Cubic Pb3MgS4 from first principles

Pb3MgS4 was modelled from Pb3ZnS4 (P-43m; itself made from Cd3ZnSe4 by substitution) by replacing Zn by Mg.

We optimised the atoms and lattice with plane-wave HSE06 in VASP, keeping the symmetry. For comparison we relaxed it with r2SCAN (VASP) and the machine-learned potential PET-OMAD-S.

Computing times, on virtual CPUs of a shared Intel Xeon server
Method | k-points | One run
HSE06 (VASP) | 2×2×2 | 2.8 min on 1 CPU
r2SCAN (VASP) | 5×5×5 | 4.1 min on 1 CPU
HSE06+BSE (VASP) | 5×5×5 | 17 min on 16 CPUs
PET-OMAD-S | n/a | under 1 s on 1 CPU
One run is the wall time to compute the 8-atom cell from scratch, at fixed geometry with those k-points, plus any analysis of its bands, orbitals and charges, which differs between methods. Semilocal runs correct the energies, forces and stresses of HSE06 (VASP) for a coarse k-mesh, and a single run's time leaves them out. The time of a method with +BSE in its name includes its semilocal bands and screening, but not the run whose gap it borrows.

A machine-learned potential finds that this structure, once disturbed, distorts and gains at least 101 meV per atom. Spin-orbit coupling is left out of the properties listed below, though the crystal holds Pb. The formation energy's elemental references include the S8 molecule. Optical values are for the mean permittivity over polarisations, from direct transitions, broadened by 0.1 eV or more, and lack excitons, local fields and phonons. They have a k-mesh of their own (10×10×10), which can leave them a few per cent off. For HSE06 they come from its own bands, often on a coarser mesh. The onset of absorption is not the band gap. In tests on known crystals, it was typically 23% too low in PBEsol and 8% too low in r2SCAN, but 9% too high with the hybrid HSE06. In tests on transparent crystals, the index at 589 nm was typically 11% too high in PBEsol and 6% too high in r2SCAN, and 3 or 4% off with the hybrid HSE06. The HSE06 k-mesh is coarse, which can put its gap about 0.1 eV off.

{"space_group": "P-43m (No. 215)", "abc_angstrom": [6.361, 6.361, 6.361], "angles": [90, 90, 90], "sites": [["S", "4e", 0.2266, 0.2266, 0.2266], ["Mg", "1a", 0, 0, 0], ["Pb", "3c", 0, 0.5, 0.5]]}

Mg has 4 S at 2.50 Å; Pb has 4 S at 2.85 Å.

At 0 K, PBEsol in the program VASP finds it unstable against strain.

Property | Method and value
Band gap (eV) | HSE06 gives 1.60, r2SCAN gives 1.22
Formation energy (eV/atom) | HSE06 gives −0.595, r2SCAN gives −0.692, PET-OMAD-S gives −0.557
Volume per atom (Å³) | HSE06 gives 32.18, r2SCAN gives 32.10, PET-OMAD-S gives 31.29
Onset of strong absorption (10 per μm), in eV | HSE06 gives 2.87, r2SCAN gives 2.39
Reflectance at 589 nm (%) | HSE06 gives 20.7, r2SCAN gives 26.5
Refractive index at 589 nm | HSE06 gives 2.67, r2SCAN gives 3.10

In HSE06 the gap is indirect; the valence edge is mainly S p and Pb s; the conduction edge is mainly Pb p.